Relaxed structures: Cd

The crystal structure of Cd was changed from hcp to R-3m, fcc or bcc. The composition was held, and the atoms and the lattice relaxed within each structure's symmetry.

Cd (P63/mmc), relaxed in PW91 (GPAW):
{"group": "P6_3/mmc", "cell": {"a": 2.995, "c": 5.852}, "sites": [["Cd", "2c", "1/3", "2/3", 0.25]]}

Cd (P63/mmc), relaxed in vdW-DF-cx (SIESTA):
{"group": "P6_3/mmc", "cell": {"a": 2.979, "c": 5.484}, "sites": [["Cd", "2c", "1/3", "2/3", 0.25]]}

Cd (R-3m), relaxed in r2SCAN (VASP):
{"group": "R-3m", "cell": {"a": 3.261, "c": 7.144}, "sites": [["Cd", "3a", 0, 0, 0]]}

Cd (R-3m), relaxed in PBEsol (VASP):
{"group": "R-3m", "cell": {"a": 3.133, "c": 7.402}, "sites": [["Cd", "3a", 0, 0, 0]]}

Cd (R-3m), relaxed in PW91 (GPAW):
{"group": "R-3m", "cell": {"a": 3.325, "c": 7.152}, "sites": [["Cd", "3a", 0, 0, 0]]}

Cd (Fm-3m), relaxed in PW91 (GPAW):
{"group": "Fm-3m", "cell": {"a": 4.486}, "sites": [["Cd", "4a", 0, 0, 0]]}

Cd (Fm-3m), relaxed in vdW-DF-cx (SIESTA):
{"group": "Fm-3m", "cell": {"a": 4.387}, "sites": [["Cd", "4a", 0, 0, 0]]}

Cd (Im-3m), unstable to distortion according to a learned potential, relaxed in r2SCAN (VASP):
{"group": "Im-3m", "cell": {"a": 3.535}, "sites": [["Cd", "2a", 0, 0, 0]]}

Cd (Im-3m), unstable to distortion according to a learned potential, relaxed in PBEsol (VASP):
{"group": "Im-3m", "cell": {"a": 3.496}, "sites": [["Cd", "2a", 0, 0, 0]]}

Cd (Im-3m), unstable to distortion according to a learned potential, relaxed in PW91 (GPAW):
{"group": "Im-3m", "cell": {"a": 3.594}, "sites": [["Cd", "2a", 0, 0, 0]]}

Cd (Im-3m), unstable to distortion according to a learned potential, relaxed in vdW-DF-cx (SIESTA):
{"group": "Im-3m", "cell": {"a": 3.513}, "sites": [["Cd", "2a", 0, 0, 0]]}
